Relaxed structures: LuNi5

A uniaxial stress strained LuNi5 along [0001]. Positive strain is tensile. The atoms and the rest of the lattice relaxed, so that the only stress is the imposed one.

LuNi5 (P6/mmm), spin-polarized, relaxed in HSE06 (doubtful):
{"group": "P6/mmm", "cell": {"a": 4.768, "c": 4.071}, "sites": [["Lu", "1a", 0, 0, 0], ["Ni", "2c", "1/3", "2/3", 0], ["Ni", "3g", 0, 0.5, 0.5]]}

LuNi5 (P6/mmm), +1% uniaxial strain along [0001], spin-polarized, relaxed in PBEsol:
{"group": "P6/mmm", "cell": {"a": 4.748, "c": 3.935}, "sites": [["Lu", "1a", 0, 0, 0], ["Ni", "2c", "1/3", "2/3", 0], ["Ni", "3g", 0, 0.5, 0.5]]}

LuNi5 (P6/mmm), +1% uniaxial strain along [0001], spin-polarized, relaxed in HSE06 (doubtful):
{"group": "P6/mmm", "cell": {"a": 4.758, "c": 4.112}, "sites": [["Lu", "1a", 0, 0, 0], ["Ni", "2c", "1/3", "2/3", 0], ["Ni", "3g", 0, 0.5, 0.5]]}

LuNi5 (P6/mmm), +2% uniaxial strain along [0001], spin-polarized, relaxed in PBEsol:
{"group": "P6/mmm", "cell": {"a": 4.737, "c": 3.974}, "sites": [["Lu", "1a", 0, 0, 0], ["Ni", "2c", "1/3", "2/3", 0], ["Ni", "3g", 0, 0.5, 0.5]]}

LuNi5 (P6/mmm), +2% uniaxial strain along [0001], spin-polarized, relaxed in HSE06 (doubtful):
{"group": "P6/mmm", "cell": {"a": 4.748, "c": 4.153}, "sites": [["Lu", "1a", 0, 0, 0], ["Ni", "2c", "1/3", "2/3", 0], ["Ni", "3g", 0, 0.5, 0.5]]}

LuNi5 (P6/mmm), +3% uniaxial strain along [0001], spin-polarized, relaxed in PBEsol:
{"group": "P6/mmm", "cell": {"a": 4.726, "c": 4.013}, "sites": [["Lu", "1a", 0, 0, 0], ["Ni", "2c", "1/3", "2/3", 0], ["Ni", "3g", 0, 0.5, 0.5]]}

LuNi5 (P6/mmm), +3% uniaxial strain along [0001], spin-polarized, relaxed in HSE06 (doubtful):
{"group": "P6/mmm", "cell": {"a": 4.739, "c": 4.193}, "sites": [["Lu", "1a", 0, 0, 0], ["Ni", "2c", "1/3", "2/3", 0], ["Ni", "3g", 0, 0.5, 0.5]]}

LuNi5 (P6/mmm), +3% uniaxial strain along [0001], other dimensions held, spin-polarized, relaxed in PBEsol:
{"group": "P6/mmm", "cell": {"a": 4.76, "c": 4.013}, "sites": [["Lu", "1a", 0, 0, 0], ["Ni", "2c", "1/3", "2/3", 0], ["Ni", "3g", 0, 0.5, 0.5]]}

LuNi5 (P6/mmm), +3% uniaxial strain along [0001], other dimensions held, spin-polarized, relaxed in HSE06 (doubtful):
{"group": "P6/mmm", "cell": {"a": 4.768, "c": 4.193}, "sites": [["Lu", "1a", 0, 0, 0], ["Ni", "2c", "1/3", "2/3", 0], ["Ni", "3g", 0, 0.5, 0.5]]}
